ScZrIr4 (F-43m)

The starting structure is that of ScIr2 (Fd-3m), with half of the Sc replaced by Zr in one ordered arrangement.

Structure relaxed by PBEsol in the program Quantum ESPRESSO. Relaxed separately: the machine-learned potential PET-OMat-S and PBE (GPAW).

Computing times, on virtual CPUs of a shared server
Method | k-points | One run
PBEsol (Quantum ESPRESSO) | 9×9×9 | 2.6 min on 4 CPUs
PBE (GPAW) | 9×9×9 | not given
r2SCAN (VASP) | 9×9×9 | not given
PET-OMat-S | n/a | under 1 s on 1 CPU
One run is the wall time to compute the 6-atom cell from scratch, at fixed geometry with those k-points, plus any analysis of its bands, orbitals and charges, which differs between methods.

A machine-learned potential finds that this structure, once disturbed, distorts and gains at least 23 meV per atom. The density of states is a broadened average over interpolated bands, and can be 20% or more from the value at the Fermi level itself.

The crystal is cubic (F-43m). Its primitive cell in fractional coordinates:
a, b, c = 5.186, 5.186, 5.186 Å; α, β, γ = 60°, 60°, 60°
Sc 0.75 0.75 0.75
Zr 0 0 0
Ir 0.8739 0.3754 0.3754
Ir 0.3754 0.3754 0.3754
Ir 0.3754 0.3754 0.8739
Ir 0.3754 0.8739 0.3754

At 0 K, PET-OMat-S finds it unstable, with imaginary vibration at the zone centre (down to 62i cm⁻¹).

Formation energy (eV/atom): PBEsol gives −0.701, PET-OMat-S gives −0.730, PBE gives −0.714
Volume per atom (Å³): PBEsol gives 16.44, PET-OMat-S gives 16.97, PBE gives 16.91
Bulk modulus (GPa): PET-OMat-S gives 226
Density of states at E_F (states/eV per atom): PBEsol gives 0.68, PBE gives 0.71

It has no band gap in PBEsol.